Relaxed structures: CsVN2

In CsVN2, a fraction x of the Cs atoms was replaced by K. Every composition used one cell of 16 atoms with 4 of these sites, and the atoms and the lattice relaxed.

CsVN2 (I41/amd), relaxed in HSE06 (VASP):
{"group": "I4_1/amd", "origin": 2, "cell": {"a": 5.855, "c": 8.278}, "sites": [["Cs", "4a", 0, 0.25, 0.875], ["N", "8d", 0, 0, 0.5], ["V", "4b", 0, 0.25, 0.375]]}

CsVN2 (I41/amd), relaxed in PBEsol (Quantum ESPRESSO):
{"group": "I4_1/amd", "origin": 2, "cell": {"a": 5.855, "c": 8.274}, "sites": [["Cs", "4a", 0, 0.25, 0.875], ["N", "8d", 0, 0, 0.5], ["V", "4b", 0, 0.25, 0.375]]}

CsVN2 (I41/amd), relaxed in r2SCAN (VASP):
{"group": "I4_1/amd", "origin": 2, "cell": {"a": 5.891, "c": 8.327}, "sites": [["Cs", "4a", 0, 0.25, 0.875], ["N", "8d", 0, 0, 0.5], ["V", "4b", 0, 0.25, 0.375]]}

CsVN2 (I41/amd), relaxed in OFR2 (VASP):
{"group": "I4_1/amd", "origin": 2, "cell": {"a": 5.872, "c": 8.302}, "sites": [["Cs", "4a", 0, 0.25, 0.875], ["N", "8d", 0, 0, 0.5], ["V", "4b", 0, 0.25, 0.375]]}

CsVN2 (I41/amd), relaxed in WC (SIESTA):
{"group": "I4_1/amd", "origin": 2, "cell": {"a": 5.87, "c": 8.295}, "sites": [["Cs", "4a", 0, 0.25, 0.875], ["N", "8d", 0, 0, 0.5], ["V", "4b", 0, 0.25, 0.375]]}

Cs3KV4N8 (P-4m2), relaxed in PBEsol (Quantum ESPRESSO):
{"group": "P-4m2", "cell": {"a": 5.839, "c": 8.252}, "sites": [["Cs", "1c", 0.5, 0.5, 0.5], ["Cs", "2g", 0, 0.5, 0.7557], ["K", "1a", 0, 0, 0], ["N", "4j", 0, 0.2495, 0.3742], ["N", "4k", 0.2493, 0.5, 0.1243], ["V", "1b", 0.5, 0.5, 0], ["V", "1d", 0, 0, 0.5], ["V", "2g", 0, 0.5, 0.2495]]}

Cs3KV4N8 (P-4m2), relaxed in r2SCAN (VASP):
{"group": "P-4m2", "cell": {"a": 5.869, "c": 8.298}, "sites": [["Cs", "1c", 0.5, 0.5, 0.5], ["Cs", "2g", 0, 0.5, 0.7574], ["K", "1a", 0, 0, 0], ["N", "4j", 0, 0.2493, 0.3738], ["N", "4k", 0.2491, 0.5, 0.124], ["V", "1b", 0.5, 0.5, 0], ["V", "1d", 0, 0, 0.5], ["V", "2g", 0, 0.5, 0.2494]]}

Cs3KV4N8 (P-4m2), relaxed in OFR2 (VASP):
{"group": "P-4m2", "cell": {"a": 5.853, "c": 8.278}, "sites": [["Cs", "1c", 0.5, 0.5, 0.5], ["Cs", "2g", 0, 0.5, 0.7569], ["K", "1a", 0, 0, 0], ["N", "4j", 0, 0.2494, 0.374], ["N", "4k", 0.2492, 0.5, 0.1241], ["V", "1b", 0.5, 0.5, 0], ["V", "1d", 0, 0, 0.5], ["V", "2g", 0, 0.5, 0.2494]]}

Cs3KV4N8 (P-4m2), relaxed in WC (SIESTA):
{"group": "P-4m2", "cell": {"a": 5.856, "c": 8.275}, "sites": [["Cs", "1c", 0.5, 0.5, 0.5], ["Cs", "2g", 0, 0.5, 0.7557], ["K", "1a", 0, 0, 0], ["N", "4j", 0, 0.2495, 0.3742], ["N", "4k", 0.2493, 0.5, 0.1243], ["V", "1b", 0.5, 0.5, 0], ["V", "1d", 0, 0, 0.5], ["V", "2g", 0, 0.5, 0.2496]]}

CsKV2N4 (I-4m2), relaxed in HSE06 (VASP):
{"group": "I-4m2", "cell": {"a": 5.816, "c": 8.221}, "sites": [["Cs", "2b", 0, 0, 0.5], ["K", "2d", 0, 0.5, 0.75], ["N", "8i", 0, 0.2498, 0.1249], ["V", "2a", 0, 0, 0], ["V", "2c", 0, 0.5, 0.25]]}

CsKV2N4 (I-4m2), relaxed in PBEsol (Quantum ESPRESSO):
{"group": "I-4m2", "cell": {"a": 5.824, "c": 8.227}, "sites": [["Cs", "2b", 0, 0, 0.5], ["K", "2d", 0, 0.5, 0.75], ["N", "8i", 0, 0.2498, 0.1249], ["V", "2a", 0, 0, 0], ["V", "2c", 0, 0.5, 0.25]]}

CsKV2N4 (I-4m2), relaxed in r2SCAN (VASP):
{"group": "I-4m2", "cell": {"a": 5.849, "c": 8.264}, "sites": [["Cs", "2b", 0, 0, 0.5], ["K", "2d", 0, 0.5, 0.75], ["N", "8i", 0, 0.2498, 0.1249], ["V", "2a", 0, 0, 0], ["V", "2c", 0, 0.5, 0.25]]}

CsKV2N4 (I-4m2), relaxed in OFR2 (VASP):
{"group": "I-4m2", "cell": {"a": 5.836, "c": 8.249}, "sites": [["Cs", "2b", 0, 0, 0.5], ["K", "2d", 0, 0.5, 0.75], ["N", "8i", 0, 0.2498, 0.1249], ["V", "2a", 0, 0, 0], ["V", "2c", 0, 0.5, 0.25]]}

CsKV2N4 (I-4m2), relaxed in WC (SIESTA):
{"group": "I-4m2", "cell": {"a": 5.843, "c": 8.253}, "sites": [["Cs", "2b", 0, 0, 0.5], ["K", "2d", 0, 0.5, 0.75], ["N", "8i", 0, 0.2498, 0.1249], ["V", "2a", 0, 0, 0], ["V", "2c", 0, 0.5, 0.25]]}

CsK3V4N8 (P-4m2), unstable to distortion according to a learned potential, relaxed in PBEsol (Quantum ESPRESSO):
{"group": "P-4m2", "cell": {"a": 5.811, "c": 8.206}, "sites": [["Cs", "1d", 0, 0, 0.5], ["K", "1b", 0.5, 0.5, 0], ["K", "2g", 0, 0.5, 0.7548], ["N", "4j", 0, 0.2506, 0.124], ["N", "4k", 0.2508, 0.5, 0.3741], ["V", "1a", 0, 0, 0], ["V", "1c", 0.5, 0.5, 0.5], ["V", "2g", 0, 0.5, 0.2493]]}

CsK3V4N8 (P-4m2), unstable to distortion according to a learned potential, relaxed in r2SCAN (VASP):
{"group": "P-4m2", "cell": {"a": 5.83, "c": 8.238}, "sites": [["Cs", "1d", 0, 0, 0.5], ["K", "1b", 0.5, 0.5, 0], ["K", "2g", 0, 0.5, 0.7569], ["N", "4j", 0, 0.2509, 0.1235], ["N", "4k", 0.2511, 0.5, 0.3736], ["V", "1a", 0, 0, 0], ["V", "1c", 0.5, 0.5, 0.5], ["V", "2g", 0, 0.5, 0.249]]}

CsK3V4N8 (P-4m2), unstable to distortion according to a learned potential, relaxed in OFR2 (VASP):
{"group": "P-4m2", "cell": {"a": 5.825, "c": 8.218}, "sites": [["Cs", "1d", 0, 0, 0.5], ["K", "1b", 0.5, 0.5, 0], ["K", "2g", 0, 0.5, 0.7556], ["N", "4j", 0, 0.2507, 0.1238], ["N", "4k", 0.2509, 0.5, 0.3739], ["V", "1a", 0, 0, 0], ["V", "1c", 0.5, 0.5, 0.5], ["V", "2g", 0, 0.5, 0.2491]]}

CsK3V4N8 (P-4m2), unstable to distortion according to a learned potential, relaxed in WC (SIESTA):
{"group": "P-4m2", "cell": {"a": 5.832, "c": 8.234}, "sites": [["Cs", "1d", 0, 0, 0.5], ["K", "1b", 0.5, 0.5, 0], ["K", "2g", 0, 0.5, 0.7558], ["N", "4j", 0, 0.2506, 0.124], ["N", "4k", 0.2508, 0.5, 0.3741], ["V", "1a", 0, 0, 0], ["V", "1c", 0.5, 0.5, 0.5], ["V", "2g", 0, 0.5, 0.2494]]}

KVN2 (I41/amd), relaxed in HSE06 (VASP):
{"group": "I4_1/amd", "origin": 2, "cell": {"a": 5.782, "c": 8.172}, "sites": [["K", "4a", 0, 0.25, 0.875], ["N", "8d", 0, 0, 0.5], ["V", "4b", 0, 0.25, 0.375]]}

KVN2 (I41/amd), relaxed in PBEsol (Quantum ESPRESSO):
{"group": "I4_1/amd", "origin": 2, "cell": {"a": 5.798, "c": 8.186}, "sites": [["K", "4a", 0, 0.25, 0.875], ["N", "8d", 0, 0, 0.5], ["V", "4b", 0, 0.25, 0.375]]}

KVN2 (I41/amd), relaxed in r2SCAN (VASP):
{"group": "I4_1/amd", "origin": 2, "cell": {"a": 5.813, "c": 8.211}, "sites": [["K", "4a", 0, 0.25, 0.875], ["N", "8d", 0, 0, 0.5], ["V", "4b", 0, 0.25, 0.375]]}
